Relaxed structures: Y3Sc2In2N7

One point defect at a time was put into Y3Sc2In2N7: N vacancy (site 2 of 7); Y vacancy (site 3 of 3); O interstitial. The perfect cell has 28 atoms. Its lattice was held, and the atoms relaxed.

A neutral N vacancy (site 2 of 7) in Y3Sc2In2N7 (Imm2), 28-atom cell, relaxed in r2SCAN:
27
Lattice="-3.3429 4.7557 0 -3.3429 -4.7557 0 -1.6715 -2.3779 11.5919" pbc="T T T"
N -3.343 -2.378 0.097
In -6.63 0 0.061
In -3.399 0 0.061
N -3.343 2.378 0.097
N -1.671 0 1.6
In -5.014 -2.398 1.704
In -1.672 -2.358 1.704
N -5.014 0 1.738
N -3.343 -2.378 3.283
Sc -6.67 -0.002 3.264
Sc -3.359 0.002 3.264
N -3.343 2.378 3.283
N -5.014 0 4.826
N -1.671 0 4.815
Y -5.011 -2.383 4.902
Y -1.675 -2.373 4.902
Y -6.685 -0.035 6.634
Y -3.344 0.035 6.634
N -3.343 -2.378 6.721
N -6.686 -2.378 6.765
Sc -4.918 -2.378 8.192
Sc -1.768 -2.377 8.192
N -5.014 -4.756 8.339
N -5.014 0 8.339
N -3.343 -2.378 9.801
Y -3.343 -4.65 10.014
Y -3.343 -0.106 10.014

A neutral N vacancy (site 2 of 7) in Y3Sc2In2N7 (Imm2), 28-atom cell, relaxed in PBEsol:
27
Lattice="-3.3271 4.7264 0 -3.3271 -4.7264 0 -1.6635 -2.3632 11.5117" pbc="T T T"
N -3.327 -2.363 0.09
In -6.596 0 0.05
In -3.386 0 0.05
N -3.327 2.363 0.09
N -1.664 0 1.589
In -4.99 -2.383 1.697
In -1.664 -2.343 1.697
N -4.991 0 1.734
Sc -6.639 -0.002 3.244
Sc -3.342 0.002 3.244
N -3.327 -2.363 3.273
N -3.327 2.363 3.273
N -4.991 0 4.794
N -1.664 0 4.782
Y -4.988 -2.367 4.873
Y -1.666 -2.359 4.873
Y -6.653 -0.033 6.585
Y -3.328 0.033 6.585
N -6.654 -2.363 6.719
N -3.327 -2.363 6.673
Sc -4.896 -2.364 8.134
Sc -1.758 -2.363 8.134
N -4.991 -4.726 8.282
N -4.991 0 8.282
N -3.327 -2.363 9.715
Y -3.327 -4.619 9.944
Y -3.327 -0.108 9.944

A neutral Y vacancy (site 3 of 3) in Y3Sc2In2N7 (Imm2), 28-atom cell, spin-polarized, relaxed in r2SCAN:
27
Lattice="-3.3429 4.7557 0 -3.3429 -4.7557 0 -1.6715 -2.3779 11.5919" pbc="T T T"
In -3.343 -4.756 0.013
In -3.343 0 0.029
N -3.348 -2.379 0.109
N -3.338 2.379 0.109
In -5.014 -2.378 1.633
N -5.015 0.017 1.669
N -1.671 -0.017 1.669
In -1.671 -2.378 1.785
N -3.398 -2.377 3.195
N -3.288 2.377 3.195
Sc -3.343 -4.756 3.257
Sc -3.343 0 3.259
N -5.014 -0.144 4.784
N -1.672 0.144 4.784
Y -5.014 -2.378 4.922
Y -3.343 -4.756 6.567
Y -3.343 0 6.562
N -6.583 -2.378 6.861
N -3.446 -2.378 6.861
Sc -1.671 -2.378 8.203
N -5.011 -4.809 8.294
Sc -5.014 -2.378 8.305
N -5.017 0.053 8.294
N -6.68 -2.377 9.943
N -3.349 -2.378 9.943
Y -3.343 -4.756 9.987
Y -3.343 0 9.96

A neutral Y vacancy (site 3 of 3) in Y3Sc2In2N7 (Imm2), 28-atom cell, spin-polarized, relaxed in PBEsol (doubtful):
27
Lattice="-3.3271 4.7264 0 -3.3271 -4.7264 0 -1.6635 -2.3632 11.5117" pbc="T T T"
In -3.327 -4.726 0.017
In -3.327 0 0.034
N -3.33 -2.365 0.09
N -3.324 2.365 0.09
In -4.991 -2.363 1.642
N -4.992 0.028 1.656
N -1.662 -0.028 1.656
In -1.664 -2.363 1.801
Sc -3.327 -4.726 3.245
N -3.396 -2.362 3.184
Sc -3.327 0 3.248
N -3.258 2.362 3.184
N -4.99 -0.132 4.752
N -1.664 0.132 4.752
Y -4.991 -2.363 4.881
Y -3.327 -4.726 6.511
Y -3.327 0 6.507
N -6.553 -2.364 6.818
N -3.428 -2.362 6.818
Sc -1.664 -2.363 8.146
N -4.988 -4.778 8.234
Sc -4.991 -2.363 8.247
N -4.994 0.052 8.234
N -6.65 -2.362 9.849
N -3.331 -2.365 9.849
Y -3.327 -4.726 9.919
Y -3.327 0 9.898

A neutral O interstitial in Y3Sc2In2N7 (Imm2), 28-atom cell, relaxed in r2SCAN:
29
Lattice="-3.3429 4.7557 0 -3.3429 -4.7557 0 -1.6715 -2.3779 11.5919" pbc="T T T"
N -3.346 -2.359 0.068
N -3.288 2.391 0.055
In -5.052 -2.361 1.638
N -5.061 0.019 1.605
N -1.728 0.002 1.637
In -1.718 -2.37 1.664
Sc -3.419 0.027 3.127
Sc -3.444 -4.745 3.189
N -3.429 -2.373 3.217
N -3.438 2.38 3.216
Y -5.128 -2.358 4.839
N -5.147 0.012 4.764
N -1.775 0.009 4.751
Y -1.806 -2.364 4.858
Y -3.505 0.032 6.43
N -3.502 -2.398 6.535
Y -3.51 -4.734 6.612
N -6.754 -2.396 6.652
O -2.062 -0.672 7.909
Sc -5.023 -2.237 8.205
N -5.04 0.005 8.244
Sc -4.968 2.154 8.313
N -4.826 -4.247 8.487
N -6.777 -2.341 9.832
N -3.344 -2.365 9.917
Y -3.26 -0.021 9.936
Y -6.619 0.006 10.08
In -5.007 -2.377 11.56
In -1.682 -2.365 11.588

A neutral O interstitial in Y3Sc2In2N7 (Imm2), 28-atom cell, relaxed in PBEsol:
29
Lattice="-3.3271 4.7264 0 -3.3271 -4.7264 0 -1.6635 -2.3632 11.5117" pbc="T T T"
N -3.274 2.378 0.047
N -3.332 -2.348 0.062
In -5.031 -2.346 1.636
N -5.04 0.019 1.598
N -1.723 0.002 1.628
In -1.712 -2.355 1.659
Sc -3.403 0.03 3.113
Sc -3.427 -4.713 3.172
N -3.411 -2.359 3.206
N -3.42 2.366 3.204
N -5.117 0.013 4.731
N -1.762 0.013 4.718
Y -5.098 -2.338 4.813
Y -1.792 -2.348 4.83
Y -3.476 0.039 6.39
N -3.479 -2.381 6.491
Y -3.484 -4.708 6.562
N -6.728 -2.374 6.596
O -2.056 -0.677 7.864
Sc -4.985 -2.225 8.156
N -5.016 0.001 8.188
Sc -4.937 2.134 8.249
N -4.816 -4.223 8.408
N -3.339 -2.354 9.828
N -6.745 -2.329 9.751
Y -3.249 -0.022 9.872
Y -6.593 0.007 10.006
In -4.993 -2.363 11.475
In -1.681 -2.35 11.504
